Relaxed structures: Au2SbTe

In Au2SbTe, a fraction x of the Te atoms was replaced by Se. Every composition used one cell of 12 atoms with 3 of these sites, and the atoms and the lattice relaxed.

Au2SbTe (Cm), relaxed in PBEsol:
{"group": "Cm", "cell": {"a": 7.153, "b": 4.151, "c": 6.704, "beta": 111.07}, "sites": [["Au", "2a", 0.2584, 0, 0.7754], ["Au", "2a", 0.4996, 0.5, 0.9984], ["Sb", "2a", 0.0222, 0.5, 0.5667], ["Te", "2a", 0.2412, 0.5, 0.2234]]}

Au2SbTe (Cm), relaxed in r2SCAN:
{"group": "Cm", "cell": {"a": 7.204, "b": 4.173, "c": 6.815, "beta": 110.79}, "sites": [["Au", "2a", 0.2576, 0, 0.7735], ["Au", "2a", 0.4997, 0.5, 0.9983], ["Sb", "2a", 0.0217, 0.5, 0.5663], ["Te", "2a", 0.2423, 0.5, 0.2258]]}

Au2SbTe (Cm), relaxed in HSE06:
{"group": "Cm", "cell": {"a": 7.24, "b": 4.2, "c": 6.71, "beta": 111.33}, "sites": [["Au", "2a", 0.2582, 0, 0.7743], ["Au", "2a", 0.4997, 0.5, 0.9988], ["Sb", "2a", 0.0231, 0.5, 0.5686], ["Te", "2a", 0.2403, 0.5, 0.2222]]}

Au2SbTe (Cm), relaxed in HSEsol:
{"group": "Cm", "cell": {"a": 7.156, "b": 4.154, "c": 6.647, "beta": 111.3}, "sites": [["Au", "2a", 0.0004, 0, 0.0013], ["Au", "2a", 0.2415, 0.5, 0.2249], ["Sb", "2a", 0.4768, 0, 0.4314], ["Te", "2a", 0.26, 0, 0.7785]]}

Au6Sb3Te2Se (Cm), relaxed in r2SCAN:
{"group": "Cm", "cell": {"a": 7.2, "b": 12.232, "c": 6.801, "beta": 110.1}, "sites": [["Au", "2a", 0.0811, 0, 0.2207], ["Au", "2a", 0.3399, 0, 0.9937], ["Au", "4b", 0.0777, 0.3302, 0.2294], ["Au", "4b", 0.3258, 0.3372, 0.9993], ["Sb", "2a", 0.3129, 0.5, 0.4182], ["Sb", "4b", 0.3278, 0.1606, 0.4504], ["Se", "2a", 0.0669, 0.5, 0.7537], ["Te", "4b", 0.0864, 0.169, 0.7819]]}

Au6Sb3TeSe2 (Cm), relaxed in r2SCAN:
{"group": "Cm", "cell": {"a": 7.08, "b": 12.055, "c": 6.803, "beta": 109.9}, "sites": [["Au", "2a", 0.1821, 0.5, 0.0077], ["Au", "2a", 0.422, 0.5, 0.7676], ["Au", "4b", 0.1658, 0.17, 0.0079], ["Au", "4b", 0.421, 0.1624, 0.777], ["Sb", "2a", 0.1634, 0, 0.5328], ["Sb", "4b", 0.1802, 0.328, 0.5627], ["Se", "4b", 0.4253, 0.3364, 0.2359], ["Te", "2a", 0.4119, 0, 0.2164]]}

Au2SbSe (Cm), relaxed in PBEsol:
{"group": "Cm", "cell": {"a": 6.81, "b": 3.941, "c": 6.752, "beta": 109.7}, "sites": [["Au", "2a", 0.0052, 0, 0.0157], ["Au", "2a", 0.2586, 0, 0.7758], ["Sb", "2a", 0.0143, 0.5, 0.5423], ["Se", "2a", 0.2432, 0.5, 0.2301]]}

Au2SbSe (Cm), relaxed in r2SCAN:
{"group": "Cm", "cell": {"a": 6.876, "b": 3.975, "c": 6.827, "beta": 109.66}, "sites": [["Au", "2a", 0.0044, 0, 0.0136], ["Au", "2a", 0.2582, 0, 0.7739], ["Sb", "2a", 0.0151, 0.5, 0.5436], ["Se", "2a", 0.2436, 0.5, 0.2328]]}
